KV3Ge2O9 (P63/mmc)

The starting structure is Materials Project mp-1192668.

Method
VASP relaxed the atoms and the lattice in PBE+U, with PBE PAW potentials (O, K_sv, V_pv, Ge_d), a 520 eV cutoff, Gaussian smearing of 0.05 eV, U = 3.25 eV on V d and 5×5×2 k-points along the computed cell's own vectors. r2SCAN was run once at that geometry, with no U, from the same starting spins. The spins are collinear and spin–orbit coupling is left out, so no moment has an orbital part. An atom's moment is the part within a sphere round it, so the atoms' moments needn't add up to the cell's. In a test, such moments on V to Ni lay typically 0.2 to 0.4 μB from measured ordered moments. In a test, a search of spin orders like the one below ended with antiparallel spins for three in four known antiferromagnets, and with parallel ones for seven in eight ferromagnets.

Computing times, on virtual CPUs of a shared Intel Xeon server
Method | k-points | Work | Runs | Total CPU time
PBE+U (VASP) | 5×5×2 | 1 cell of 30 atoms, relaxed | 4 | 4.9 h
r2SCAN (VASP) | 5×5×2 | 1 cell of 30 atoms, fixed geometry | 1 | 2.1 h
A total includes any relaxation, mostly from another method's geometry, and further runs for band edges, spin states, other properties or references, whose cells and meshes can differ.

The PBE+U formation energy is against the pure elements, each relaxed by the same method but with no U on V. It includes the fitted corrections of Wang et al. (2021) that the Materials Project uses: −0.687 eV for each O and −1.700 eV for each V. In a test on known compounds, such values lay typically 0.05 eV per atom from measured enthalpies, and over 0.18 in one case of ten. It doesn't show whether the crystal is stable against other compounds.

Structure
The crystal is hexagonal (P63/mmc). Its 30-atom cell in JSON:
{"lattice_angstrom": [[2.9976, -5.192, 0.004], [2.9976, 5.192, 0.004], [-0.0184, 0.0, 13.8107]], "species": ["O", "O", "O", "O", "O", "O", "O", "O", "O", "O", "O", "O", "O", "O", "O", "O", "O", "O", "K", "K", "V", "V", "V", "V", "V", "V", "Ge", "Ge", "Ge", "Ge"], "fractional": [[0.0, 0.0, 0.75], [0.0, 0.0, 0.25], [0.6667, 0.3333, 0.5673], [0.3333, 0.6667, 0.4327], [0.3333, 0.6667, 0.0673], [0.6667, 0.3333, 0.9327], [0.6697, 0.8348, 0.5861], [0.1652, 0.3303, 0.5861], [0.1652, 0.8348, 0.5861], [0.3303, 0.1652, 0.4139], [0.8348, 0.6697, 0.4139], [0.8348, 0.1652, 0.4139], [0.3303, 0.1652, 0.0861], [0.8348, 0.6697, 0.0861], [0.8348, 0.1652, 0.0861], [0.6697, 0.8348, 0.9139], [0.1652, 0.3303, 0.9139], [0.1652, 0.8348, 0.9139], [0.3333, 0.6667, 0.75], [0.6667, 0.3333, 0.25], [0.0, 0.5, 0.5], [0.5, 0.5, 0.0], [0.0, 0.5, 0.0], [0.5, 0.0, 0.5], [0.5, 0.5, 0.5], [0.5, 0.0, 0.0], [0.0, 0.0, 0.6224], [0.0, 0.0, 0.3776], [0.0, 0.0, 0.1224], [0.0, 0.0, 0.8776]]}

Spin moments in μB, in the same order of atoms:
PBE+U: 0.00 0.00 −0.02 −0.02 −0.02 −0.02 0.00 0.00 0.00 0.00 0.00 0.00 0.00 0.00 0.00 0.00 0.00 0.00 0.00 0.00 1.89 1.89 1.89 1.89 1.89 1.89 0.02 0.02 0.02 0.02
r2SCAN: 0.00 0.00 −0.03 −0.03 −0.03 −0.03 0.01 0.01 0.01 0.01 0.01 0.01 0.01 0.01 0.01 0.01 0.01 0.01 0.00 0.00 1.85 1.85 1.85 1.85 1.85 1.85 0.03 0.03 0.03 0.03

Results
Property | Method and value
Net spin moment of the 30-atom cell | PBE+U gives 12.00 μB, r2SCAN gives 12.00 μB
Formation energy | PBE+U gives −2.379 eV/atom
Volume | PBE+U gives 14.33 Å³ per atom

In PBE+U the state given has parallel spins, and a gap at the computed k-points. Its spins started with sizes of 3 μB on V. The crystal was first relaxed from a start with parallel spins, and two other patterns of signs were then tried at that geometry. The first state is the one given. The nearest other had antiparallel spins that don't cancel, with a net moment of 4.00 μB for this cell, and lay within 1 meV per atom of V of it, above or below. So small a difference leaves the true order open. The relaxation kept the symmetry of the atoms and their starting spins. Any distortions of under 0.02 Å were then averaged out. The crystal started in the space group C2/c and ended in P63/mmc.